ZrPtGa2 (Pnma)

The starting structure is a calculated one from the Alexandria database (agm005716316).

Structure relaxed by r2SCAN in our DFT code. Also run on that structure: the hybrid HSE06 (our DFT code). Relaxed separately: PBEsol (our DFT code) and the machine-learned potential MACE-MPA-0.

Computing times, on virtual CPUs of a shared AMD EPYC server
Method | k-points | One run
r2SCAN (our DFT code) | 5×7×3 | 91 s on 1 CPU
r2SCAN (GPAW) | 5×7×3 | not given
PBEsol (our DFT code) | 5×7×3 | 44 s on 1 CPU
r2SCAN+SOC (our DFT code) | 5×7×3 | 89 s on 4 CPUs
HSE06 (our DFT code) | 5×7×3 | 1.8 min on 8 CPUs
HSE12 (our DFT code) | 5×7×3 | 93 s on 8 CPUs
MACE-MPA-0 | n/a | under 1 s on 1 CPU
One run is the wall time to compute the 16-atom cell from scratch, at fixed geometry with those k-points, plus any analysis of its bands, orbitals and charges, which differs between methods.

HSE06 tends to make a metal's bands too wide and its moments too large, so a GGA is often nearer to measurement. The density of states is a broadened average over interpolated bands, and can be 20% or more from the value at the Fermi level itself.

The crystal is orthorhombic (Pnma). Its primitive cell in POSCAR format:
ZrPtGa2
1.0
6.6233 0 0
0 4.0816 0
0 0 9.9041
Ga Zr Pt
8 4 4
Direct
0.7188 0.25 0.9716
0.2812 0.75 0.0284
0.7812 0.75 0.4716
0.2188 0.25 0.5284
0.9525 0.25 0.3387
0.0475 0.75 0.6613
0.5475 0.75 0.8387
0.4525 0.25 0.1613
0.7457 0.25 0.6813
0.2543 0.75 0.3187
0.7543 0.75 0.1813
0.2457 0.25 0.8187
0.5749 0.25 0.4042
0.4251 0.75 0.5958
0.9251 0.75 0.9042
0.0749 0.25 0.0958

Formation energy (eV/atom): r2SCAN gives −0.845, PBEsol gives −0.814, MACE-MPA-0 gives −0.763
Volume per atom (Å³): r2SCAN gives 16.73, PBEsol gives 16.42, MACE-MPA-0 gives 16.95
Bulk modulus (GPa): PBEsol gives 149, MACE-MPA-0 gives 135
Density of states within 0.4 eV of E_F (states/eV per atom): r2SCAN gives 0.22, HSE06 gives 0.17, PBEsol gives 0.25
Shear modulus (GPa): PBEsol gives 79, MACE-MPA-0 gives 65
Debye temperature from elasticity (K): PBEsol gives 353, MACE-MPA-0 gives 324

It has no band gap in r2SCAN. It has none in HSE06 or HSE12 either.

At 0 K, PBEsol finds no imaginary vibration at the zone centre.